Relaxed structures: MgZnO2

In MgZnO2, one Zn atom in 9 (site 3 of 3) was replaced by Al, Fe or Ga. All runs used one cell of 36 atoms, in which the atoms and the lattice relaxed.

Al substituting for Zn (site 3 of 3) in MgZnO2 (P3m1), 1 in 9, relaxed in PBEsol (VASP):
{"group": "P31m", "cell": {"a": 5.595, "c": 15.763}, "sites": [["Al", "1a", 0, 0, 0.8321], ["Mg", "1a", 0, 0, 0.3342], ["Mg", "2b", "1/3", "2/3", 0.3342], ["Mg", "3c", 0, 0.3337, 0.1668], ["Mg", "3c", 0, 0.6657, 0.5017], ["O", "1a", 0, 0, 0.2083], ["O", "1a", 0, 0, 0.7181], ["O", "2b", "1/3", "2/3", 0.2086], ["O", "2b", "1/3", "2/3", 0.7083], ["O", "3c", 0, 0.3315, 0.5418], ["O", "3c", 0, 0.3354, 0.0406], ["O", "3c", 0, 0.6664, 0.3763], ["O", "3c", 0, 0.6951, 0.8703], ["Zn", "2b", "1/3", "2/3", 0.8325], ["Zn", "3c", 0, 0.334, 0.6662], ["Zn", "3c", 0, 0.6682, 0.9997]]}

Fe substituting for Zn (site 3 of 3) in MgZnO2 (P3m1), 1 in 9, spin-polarized, relaxed in PBEsol (VASP):
{"group": "P31m", "cell": {"a": 5.598, "c": 15.794}, "sites": [["Fe", "1a", 0, 0, 0.8324], ["Mg", "1a", 0, 0, 0.3341], ["Mg", "2b", "1/3", "2/3", 0.3342], ["Mg", "3c", 0, 0.3334, 0.1672], ["Mg", "3c", 0, 0.6666, 0.5013], ["O", "1a", 0, 0, 0.2087], ["O", "1a", 0, 0, 0.7086], ["O", "2b", "1/3", "2/3", 0.2087], ["O", "2b", "1/3", "2/3", 0.7078], ["O", "3c", 0, 0.3331, 0.5407], ["O", "3c", 0, 0.3337, 0.0418], ["O", "3c", 0, 0.6667, 0.376], ["O", "3c", 0, 0.6698, 0.8742], ["Zn", "2b", "1/3", "2/3", 0.8326], ["Zn", "3c", 0, 0.3343, 0.6653], ["Zn", "3c", 0, 0.6668, 0]]}

Ga substituting for Zn (site 3 of 3) in MgZnO2 (P3m1), 1 in 9, relaxed in PBEsol (VASP):
{"group": "P31m", "cell": {"a": 5.607, "c": 15.808}, "sites": [["Ga", "1a", 0, 0, 0.8322], ["Mg", "1a", 0, 0, 0.3342], ["Mg", "2b", "1/3", "2/3", 0.3342], ["Mg", "3c", 0, 0.3335, 0.1676], ["Mg", "3c", 0, 0.6662, 0.5011], ["O", "1a", 0, 0, 0.2088], ["O", "1a", 0, 0, 0.7129], ["O", "2b", "1/3", "2/3", 0.2089], ["O", "2b", "1/3", "2/3", 0.7076], ["O", "3c", 0, 0.3323, 0.5407], ["O", "3c", 0, 0.3344, 0.0418], ["O", "3c", 0, 0.6665, 0.3759], ["O", "3c", 0, 0.6818, 0.8726], ["Zn", "2b", "1/3", "2/3", 0.8317], ["Zn", "3c", 0, 0.3361, 0.6649], ["Zn", "3c", 0, 0.6672, 0.0012]]}
